Relaxed structures: Ti6ZnAs2

One point defect at a time was put into Ti6ZnAs2: Ti-on-Zn antisite; As vacancy. The perfect cell has 54 atoms. Its lattice was held, and the atoms relaxed.

Ti6ZnAs2 (P31m), relaxed in r2SCAN:
{"group": "P31m", "cell": {"a": 6.884, "c": 3.518}, "sites": [["As", "2b", "1/3", "2/3", 0.5001], ["Ti", "3c", 0, 0.2549, 0.5], ["Ti", "3c", 0, 0.589, 0.0001], ["Zn", "1a", 0, 0, 0.9997]]}

Ti6ZnAs2 (P31m), relaxed in PBEsol:
{"group": "P31m", "cell": {"a": 6.849, "c": 3.465}, "sites": [["As", "2b", "1/3", "2/3", 0.5001], ["Ti", "3c", 0, 0.2566, 0.5], ["Ti", "3c", 0, 0.5888, 0], ["Zn", "1a", 0, 0, 0.9999]]}

A neutral Ti-on-Zn antisite in Ti6ZnAs2 (P31m), 54-atom cell, relaxed in r2SCAN:
{"group": "R3m", "cell": {"a": 11.923, "c": 21.11}, "sites": [["As", "18c", 0.0006, 0.3354, 0.2503], ["As", "18c", 0.0009, 0.3334, 0.4163], ["Ti", "3a", 0, 0, 0.1681], ["Ti", "9b", 0.0575, 0.5288, 0.0011], ["Ti", "9b", 0.0578, 0.5289, 0.6657], ["Ti", "9b", 0.0578, 0.5289, 0.5], ["Ti", "9b", 0.0595, 0.5298, 0.8334], ["Ti", "9b", 0.0596, 0.5298, 0.1665], ["Ti", "9b", 0.0599, 0.53, 0.3332], ["Ti", "9b", 0.1684, 0.0842, 0.5832], ["Ti", "9b", 0.1684, 0.0842, 0.9172], ["Ti", "9b", 0.169, 0.0845, 0.7505], ["Ti", "9b", 0.1692, 0.0846, 0.4153], ["Ti", "9b", 0.1704, 0.0852, 0.0837], ["Ti", "9b", 0.1732, 0.0866, 0.2502], ["Zn", "3a", 0, 0, 0.0011], ["Zn", "3a", 0, 0, 0.3311], ["Zn", "3a", 0, 0, 0.499], ["Zn", "3a", 0, 0, 0.6671], ["Zn", "3a", 0, 0, 0.8338]]}

A neutral Ti-on-Zn antisite in Ti6ZnAs2 (P31m), 54-atom cell, relaxed in PBEsol:
{"group": "R3m", "cell": {"a": 11.863, "c": 20.789}, "sites": [["As", "18c", 0.0002, 0.3346, 0.0829], ["As", "18c", 0.0003, 0.3354, 0.2504], ["Ti", "3a", 0, 0, 0.1675], ["Ti", "9b", 0.0575, 0.5287, 0.6658], ["Ti", "9b", 0.0576, 0.5288, 0.0007], ["Ti", "9b", 0.0583, 0.5292, 0.8334], ["Ti", "9b", 0.0589, 0.5294, 0.5001], ["Ti", "9b", 0.0594, 0.5297, 0.1665], ["Ti", "9b", 0.0597, 0.5298, 0.3335], ["Ti", "9b", 0.1691, 0.0845, 0.9179], ["Ti", "9b", 0.1699, 0.0849, 0.415], ["Ti", "9b", 0.1699, 0.0849, 0.7504], ["Ti", "9b", 0.1699, 0.085, 0.583], ["Ti", "9b", 0.1725, 0.0863, 0.0849], ["Ti", "9b", 0.1739, 0.087, 0.2487], ["Zn", "3a", 0, 0, 0.0025], ["Zn", "3a", 0, 0, 0.3303], ["Zn", "3a", 0, 0, 0.4991], ["Zn", "3a", 0, 0, 0.6668], ["Zn", "3a", 0, 0, 0.8341]]}

A neutral As vacancy in Ti6ZnAs2 (P31m), 54-atom cell, relaxed in r2SCAN:
{"group": "R3", "cell": {"a": 11.923, "c": 21.11}, "sites": [["As", "3a", 0, 0, 0.2501], ["As", "3a", 0, 0, 0.4166], ["As", "3a", 0, 0, 0.5834], ["As", "3a", 0, 0, 0.7499], ["As", "3a", 0, 0, 0.9166], ["As", "9b", 0.0002, 0.6689, 0.5834], ["As", "9b", 0.0041, 0.6706, 0.75], ["Ti", "9b", 0.0589, 0.8626, 0.6668], ["Ti", "9b", 0.0596, 0.8608, 0.9945], ["Ti", "9b", 0.0596, 0.862, 0.8325], ["Ti", "9b", 0.0606, 0.8614, 0.1726], ["Ti", "9b", 0.0606, 0.8639, 0.499], ["Ti", "9b", 0.0621, 0.8635, 0.3347], ["Ti", "9b", 0.1654, 0.4171, 0.251], ["Ti", "9b", 0.1674, 0.418, 0.5802], ["Ti", "9b", 0.1691, 0.4174, 0.9188], ["Ti", "9b", 0.1711, 0.4182, 0.4168], ["Ti", "9b", 0.1719, 0.416, 0.083], ["Ti", "9b", 0.1961, 0.4552, 0.7502], ["Zn", "9b", 0.0102, 0.3393, 0.83], ["Zn", "9b", 0.0114, 0.3385, 0.67]]}

A neutral As vacancy in Ti6ZnAs2 (P31m), 54-atom cell, relaxed in PBEsol:
{"group": "R3", "cell": {"a": 11.863, "c": 20.789}, "sites": [["As", "3a", 0, 0, 0.2506], ["As", "3a", 0, 0, 0.4167], ["As", "3a", 0, 0, 0.5832], ["As", "3a", 0, 0, 0.7497], ["As", "3a", 0, 0, 0.9163], ["As", "9b", 0.0002, 0.6691, 0.5833], ["As", "9b", 0.0056, 0.6707, 0.75], ["Ti", "9b", 0.0589, 0.8629, 0.6665], ["Ti", "9b", 0.0595, 0.8611, 0.9941], ["Ti", "9b", 0.0597, 0.862, 0.8325], ["Ti", "9b", 0.0603, 0.8635, 0.499], ["Ti", "9b", 0.0606, 0.8618, 0.173], ["Ti", "9b", 0.062, 0.863, 0.335], ["Ti", "9b", 0.1656, 0.4173, 0.251], ["Ti", "9b", 0.168, 0.4185, 0.5796], ["Ti", "9b", 0.1698, 0.4179, 0.9194], ["Ti", "9b", 0.1733, 0.4185, 0.4168], ["Ti", "9b", 0.1735, 0.4172, 0.083], ["Ti", "9b", 0.2014, 0.4623, 0.7502], ["Zn", "9b", 0.0121, 0.3403, 0.8292], ["Zn", "9b", 0.0134, 0.3393, 0.6709]]}
